Relaxed structures: ScRhAs

In ScRhAs, one As atom in 9 (next to 6 Rh and 3 Sc) was replaced by Si or P. All runs used one cell of 27 atoms, in which the atoms and the lattice relaxed.

ScRhAs (P31m), relaxed in PBEsol (our DFT code):
{"group": "P31m", "cell": {"a": 6.549, "c": 3.869}, "sites": [["As", "1a", 0, 0, 0.0008], ["As", "2b", "1/3", "2/3", 0.4993], ["Rh", "3c", 0, 0.753, 0.5009], ["Sc", "3c", 0, 0.4197, 0.9993]]}

Si substituting for As (next to 6 Rh and 3 Sc) in ScRhAs (P31m), 1 in 9, relaxed in PBEsol (our DFT code):
{"group": "R3m", "cell": {"a": 11.4, "c": 11.431}, "sites": [["As", "3a", 0, 0, 0.3287], ["As", "3a", 0, 0, 0.6705], ["As", "18c", 0.0007, 0.3335, 0.1669], ["Rh", "9b", 0.0815, 0.1629, 0.1582], ["Rh", "9b", 0.0815, 0.1631, 0.8414], ["Rh", "9b", 0.0824, 0.1648, 0.4998], ["Sc", "9b", 0.1931, 0.3862, 0.6665], ["Sc", "9b", 0.1943, 0.3886, 0.3346], ["Sc", "9b", 0.1951, 0.3902, 0.9994], ["Si", "3a", 0, 0, 0.0001]]}

Si substituting for As (next to 6 Rh and 3 Sc) in ScRhAs (P31m), 1 in 9, relaxed in r2SCAN (VASP):
{"group": "R3m", "cell": {"a": 11.522, "c": 11.489}, "sites": [["As", "3a", 0, 0, 0.3273], ["As", "3a", 0, 0, 0.6717], ["As", "18c", 0.001, 0.3337, 0.1669], ["Rh", "9b", 0.0814, 0.1629, 0.1557], ["Rh", "9b", 0.0815, 0.163, 0.8439], ["Rh", "9b", 0.0827, 0.1654, 0.4997], ["Sc", "9b", 0.1936, 0.3872, 0.6665], ["Sc", "9b", 0.195, 0.3901, 0.3348], ["Sc", "9b", 0.1959, 0.3919, 0.9992], ["Si", "3a", 0, 0, 0.0001]]}

Si substituting for As (next to 6 Rh and 3 Sc) in ScRhAs (P31m), 1 in 9, relaxed in HSE06 (our DFT code):
{"group": "R3m", "cell": {"a": 11.446, "c": 11.477}, "sites": [["As", "3a", 0, 0, 0.3275], ["As", "3a", 0, 0, 0.6711], ["As", "18c", 0, 0.3339, 0.8334], ["Rh", "9b", 0.0811, 0.1622, 0.8427], ["Rh", "9b", 0.0814, 0.1629, 0.157], ["Rh", "9b", 0.0828, 0.1657, 0.4999], ["Sc", "9b", 0.1929, 0.3858, 0.6663], ["Sc", "9b", 0.1943, 0.3886, 0.3347], ["Sc", "9b", 0.1953, 0.3906, 0.9994], ["Si", "3a", 0, 0, 0.0007]]}

P substituting for As (next to 6 Rh and 3 Sc) in ScRhAs (P31m), 1 in 9, relaxed in PBEsol (our DFT code):
{"group": "R3m", "cell": {"a": 11.357, "c": 11.475}, "sites": [["As", "3a", 0, 0, 0.33], ["As", "3a", 0, 0, 0.6698], ["As", "18c", 0.0001, 0.3331, 0.1667], ["P", "3a", 0, 0, 0], ["Rh", "9b", 0.0812, 0.1623, 0.1568], ["Rh", "9b", 0.0812, 0.1623, 0.8427], ["Rh", "9b", 0.0825, 0.1651, 0.5003], ["Sc", "9b", 0.194, 0.3881, 0.334], ["Sc", "9b", 0.1944, 0.3888, 0.6664], ["Sc", "9b", 0.1953, 0.3906, 0.9998]]}

P substituting for As (next to 6 Rh and 3 Sc) in ScRhAs (P31m), 1 in 9, relaxed in r2SCAN (VASP):
{"group": "R3m", "cell": {"a": 11.467, "c": 11.563}, "sites": [["As", "3a", 0, 0, 0.3295], ["As", "3a", 0, 0, 0.6699], ["As", "18c", 0.0001, 0.333, 0.1667], ["P", "3a", 0, 0, 0.0001], ["Rh", "9b", 0.0811, 0.1623, 0.8441], ["Rh", "9b", 0.0812, 0.1624, 0.1553], ["Rh", "9b", 0.083, 0.166, 0.5002], ["Sc", "9b", 0.1945, 0.3891, 0.3341], ["Sc", "9b", 0.1947, 0.3894, 0.6664], ["Sc", "9b", 0.1957, 0.3914, 0.9999]]}

P substituting for As (next to 6 Rh and 3 Sc) in ScRhAs (P31m), 1 in 9, relaxed in HSE06 (our DFT code):
{"group": "R3m", "cell": {"a": 11.334, "c": 11.655}, "sites": [["As", "3a", 0, 0, 0.3316], ["As", "3a", 0, 0, 0.6685], ["As", "18c", 0.0006, 0.3336, 0.8331], ["P", "3a", 0, 0, 0.0006], ["Rh", "9b", 0.0809, 0.1617, 0.8415], ["Rh", "9b", 0.0809, 0.1618, 0.1591], ["Rh", "9b", 0.083, 0.1659, 0.5004], ["Sc", "9b", 0.1931, 0.3863, 0.3332], ["Sc", "9b", 0.1938, 0.3876, 0.9999], ["Sc", "9b", 0.1943, 0.3886, 0.6661]]}
